Hexagonal Ti3AgN2 from first principles

Ti3AgN2 was derived from Ti3AuN2 (P63/mmc) by replacing Au by Ag.

How was it computed?
r2SCAN: meta-GGA DFT (our DFT code), gave the structure
PBEsol: plane-wave DFT (our DFT code), relaxed for itself

Computing times, on virtual CPUs of a shared Intel Xeon server
Method | k-points | One run
r2SCAN (our DFT code) | 12×12×2 | 82 s on 1 CPU
PBEsol (our DFT code) | 12×12×2 | 52 s on 1 CPU
r2SCAN-L (VASP) | 12×12×2 | not given
MS2 (VASP) | 12×12×2 | not given
HSE06 (our DFT code) | 11×11×2 | 81 s on 6 CPUs
HISS+SOC (our DFT code) | 11×11×2 | 3.2 min on 16 CPUs
One run is the wall time to compute the 12-atom cell from scratch, at fixed geometry with those k-points, plus any analysis of its bands, orbitals and charges, which differs between methods.

The resistivity is only the part that phonons cause in a perfect, ordered crystal, by the Boltzmann equation with harmonic phonons and no thermal expansion. In tests, half of 74 compounds measured 1.1 to 2 times r2SCAN's value, or 1.2 to 2.1 times PBEsol's, in part from their defects. A quarter measured more, carbides often several times as much, and a few about a third less than was computed. The mean over directions is the inverse of the mean conductivity, and is near a polycrystal's value.

Where are the atoms?
data_Ti3AgN2
_symmetry_space_group_name_H-M 'P63/mmc'
_symmetry_Int_Tables_number 194
_cell_length_a 3.014
_cell_length_b 3.014
_cell_length_c 18.661
_cell_angle_alpha 90
_cell_angle_beta 90
_cell_angle_gamma 120
loop_
_atom_site_label
_atom_site_fract_x
_atom_site_fract_y
_atom_site_fract_z
N1 0.6667 0.3333 0.0674
Ti1 0 0 0
Ti2 0.3333 0.6667 0.1242
Ag1 0 0 0.25

What does the calculation predict?
Method | Formation energy (eV/atom) | Volume per atom (Å³) | Resistivity from phonons at 300 K (mean over directions), in μΩ cm | Bulk modulus (GPa)
r2SCAN | −1.322 | 12.23 | 47.9 | n/a
PBEsol | −1.335 | 11.95 | 38.7 | 182

It has no band gap in r2SCAN, and the states at the Fermi level are mainly Ti d. It has none in HSE06 or HISS+SOC either.

What is known of its stability?
At 0 K, r2SCAN finds no imaginary vibration in a supercell of 600 atoms.